Zr8Ni2AlGa (P422)

This crystal was derived from Zr4NiAl (P4/mcc) by replacing 50% of the Al by Ga in an ordered pattern.

r2SCAN: meta-GGA DFT (our DFT code), gave the structure
HSE06: hybrid DFT (our DFT code), relaxed for itself
PBEsol: plane-wave DFT (our DFT code), relaxed for itself
MACE-MPA-0: machine-learned potential, relaxed for itself

Computing times, on virtual CPUs of a shared AMD EPYC server
Method | k-points | One run
r2SCAN (our DFT code) | 5×5×7 | 93 s on 1 CPU
PBEsol (our DFT code) | 5×5×7 | 51 s on 1 CPU
HSE06 (our DFT code) | 5×5×7 | 89 s on 8 CPUs
MACE-MPA-0 | n/a | under 1 s on 1 CPU
One run is the wall time to compute the 12-atom cell from scratch, at fixed geometry with those k-points, plus any analysis of its bands, orbitals and charges, which differs between methods.

The properties listed below are for a state with no moment on Ni. HSE06 tends to make a metal's bands too wide and its moments too large, so a GGA is often nearer to measurement. The density of states is a broadened average over interpolated bands, and can be 20% or more from the value at the Fermi level itself.

Property | Method and value
Formation energy (eV/atom) | r2SCAN gives −0.358, HSE06 gives −0.329, PBEsol gives −0.358, MACE-MPA-0 gives −0.350
Volume per atom (Å³) | r2SCAN gives 19.54, HSE06 gives 19.49, PBEsol gives 18.90, MACE-MPA-0 gives 19.66
Bulk modulus (GPa) | MACE-MPA-0 gives 109
Density of states within 0.4 eV of E_F (states/eV per atom) | r2SCAN gives 1.20, HSE06 gives 0.92, PBEsol gives 1.25

It has no band gap in r2SCAN, and the states at the Fermi level are mainly Zr d. It has none in HSE06 either. r2SCAN in the program GPAW has no result, as it didn't converge within the allowed steps.

At 0 K, r2SCAN finds almost no stiffness against one strain.

data_Zr8Ni2AlGa
_symmetry_space_group_name_H-M 'P422'
_symmetry_Int_Tables_number 89
_cell_length_a 6.656
_cell_length_b 6.656
_cell_length_c 5.294
_cell_angle_alpha 90
_cell_angle_beta 90
_cell_angle_gamma 90
loop_
_atom_site_label
_atom_site_fract_x
_atom_site_fract_y
_atom_site_fract_z
Ga1 0.5 0.5 0
Al1 0.5 0.5 0.5
Ni1 0 0 0
Ni2 0 0 0.5
Zr1 0.3322 0.1504 0.2496